Relaxed structures: EuC2

In EuC2, every Eu atom was replaced by La or Ce. Each began in the structure of EuC2, and the atoms and the lattice relaxed within its symmetry.

EuC2 (I4/mmm), spin-polarized, relaxed in mBEEF (VASP):
{"group": "I4/mmm", "cell": {"a": 3.967, "c": 6.583}, "sites": [["C", "4e", 0, 0, 0.404], ["Eu", "2a", 0, 0, 0]]}

EuC2 (I4/mmm), spin-polarized, relaxed in HSE06 (our DFT code):
{"group": "I4/mmm", "cell": {"a": 4.048, "c": 6.707}, "sites": [["C", "4e", 0, 0, 0.4066], ["Eu", "2a", 0, 0, 0]]}

EuC2 (I4/mmm), spin-polarized, relaxed in HISS (our DFT code):
{"group": "I4/mmm", "cell": {"a": 4.052, "c": 6.715}, "sites": [["C", "4e", 0, 0, 0.4075], ["Eu", "2a", 0, 0, 0]]}

LaC2 (I4/mmm), relaxed in HSE06 (our DFT code):
{"group": "I4/mmm", "cell": {"a": 3.94, "c": 6.55}, "sites": [["C", "4e", 0, 0, 0.4021], ["La", "2a", 0, 0, 0]]}

LaC2 (I4/mmm), relaxed in HISS (our DFT code):
{"group": "I4/mmm", "cell": {"a": 3.944, "c": 6.546}, "sites": [["C", "4e", 0, 0, 0.4029], ["La", "2a", 0, 0, 0]]}

CeC2 (I4/mmm), relaxed in PBEsol (our DFT code):
{"group": "I4/mmm", "cell": {"a": 3.706, "c": 6.252}, "sites": [["C", "4e", 0, 0, 0.395], ["Ce", "2a", 0, 0, 0]]}

CeC2 (I4/mmm), relaxed in mBEEF (VASP):
{"group": "I4/mmm", "cell": {"a": 3.771, "c": 6.276}, "sites": [["C", "4e", 0, 0, 0.3961], ["Ce", "2a", 0, 0, 0]]}

CeC2 (I4/mmm), relaxed in HSE06 (our DFT code):
{"group": "I4/mmm", "cell": {"a": 3.709, "c": 6.188}, "sites": [["C", "4e", 0, 0, 0.3945], ["Ce", "2a", 0, 0, 0]]}

CeC2 (I4/mmm), relaxed in HISS (our DFT code):
{"group": "I4/mmm", "cell": {"a": 3.708, "c": 6.165}, "sites": [["C", "4e", 0, 0, 0.395], ["Ce", "2a", 0, 0, 0]]}

LaC2 (I4/mmm), held on the lattice of EuC2, relaxed in PBEsol (our DFT code):
{"group": "I4/mmm", "cell": {"a": 3.809, "c": 6.412}, "sites": [["C", "4e", 0, 0, 0.3994], ["La", "2a", 0, 0, 0]]}

LaC2 (I4/mmm), held on the lattice of EuC2, relaxed in r2SCAN (our DFT code):
{"group": "I4/mmm", "cell": {"a": 3.917, "c": 6.532}, "sites": [["C", "4e", 0, 0, 0.4016], ["La", "2a", 0, 0, 0]]}

LaC2 (I4/mmm), held on the lattice of EuC2, relaxed in HSE06 (our DFT code):
{"group": "I4/mmm", "cell": {"a": 4.048, "c": 6.707}, "sites": [["C", "4e", 0, 0, 0.4041], ["La", "2a", 0, 0, 0]]}

LaC2 (I4/mmm), held on the lattice of EuC2, relaxed in HISS (our DFT code):
{"group": "I4/mmm", "cell": {"a": 4.052, "c": 6.716}, "sites": [["C", "4e", 0, 0, 0.4051], ["La", "2a", 0, 0, 0]]}
